Crystal record: MgTiBr6 (R-3)

This crystal was derived from MgTiF6 (R-3) by replacing F by Br.

Our DFT code relaxed the cell in PBEsol, with our DFT code's soft PAW datasets, plane waves to 420 eV, Gaussian smearing of 0.1 eV. That geometry also served for G0W0@PBE (VASP). A copy was also relaxed with the machine-learned potential SevenNet-l3i5.

Computing times, on virtual CPUs of a shared AMD EPYC server
Method | k-points | One run
PBEsol (our DFT code) | 4×4×4 | 18 s on 1 CPU
r2SCAN (our DFT code) | 4×4×4 | 13 s on 1 CPU
HISS (our DFT code) | 4×4×4 | 56 s on 2 CPUs
HSE06 (our DFT code) | 4×4×4 | 55 s on 2 CPUs
HSE06 (VASP) | 3×3×3 | not given
G0W0@PBE (VASP) | 3×3×3 | not given
evGW0@r2SCAN (VASP) | 2×2×2 | not given
SevenNet-l3i5 | n/a | under 1 s on 1 CPU
PBEsol+DMFT (w2dynamics) | 6×6×6 | not given
One run is the wall time to compute the 8-atom cell from scratch, at fixed geometry with those k-points, plus any analysis of its bands, orbitals and charges, which differs between methods. DMFT's k-points and times are for primitive cells, which can have fewer atoms, and one run covers its bands and all the iterations of its loop.

An atom moved by 0.9 Å as the cell relaxed, so its bonds may not be those that it was built with. The G0W0@PBE k-mesh misses a band edge, which was reached by a step of 0.08 eV along the PBEsol bands. The formation energy's elemental references include the Br2 molecule.

Property | PBEsol | G0W0@PBE | SevenNet-l3i5
Band gap (eV) | 1.15 | 2.87 | n/a
Formation energy (eV/atom) | −1.380 | n/a | −1.303
Volume per atom (Å³) | 26.25 | n/a | 28.69
Bulk modulus (GPa) | 25 | n/a | 20
Harmonic-mean electron mass (m_e) | 1.968 | n/a | n/a

In PBEsol the gap is indirect; the valence edge is mainly Br p; the conduction edge is mainly Ti d. The self-consistent evGW0@r2SCAN in the program VASP gives a band gap of 3.13 eV. Dynamical mean-field theory (PBEsol+DMFT in w2dynamics; U = 4.6 eV and J = 0.57 eV on Ti d; a static U of 3 eV on Br p) describes the paramagnet at 600 K. Such results depend on U and J, and a gap is typically 0.6 eV off. The paramagnet is an insulator, whose states are 2% Ti d just below the gap and 83% just above. It has a gap of about 1.5 eV and no large unscreened d moment.

At 0 K, PBEsol finds no imaginary vibration at the zone centre.

The crystal is trigonal (R-3). Its primitive cell in extended XYZ format, in Å:
8
Lattice="3.2243 1.8615 5.8316 -3.2243 1.8615 5.8316 0 -3.7231 5.8316" pbc="T T T"
Br -1.04 -1.774 7.328
Br 1.04 1.774 10.167
Br -1.016 1.788 7.328
Br 1.016 -1.788 10.167
Br 2.056 -0.014 7.328
Br -2.056 0.014 10.167
Mg 0 0 0
Ti 0 0 8.747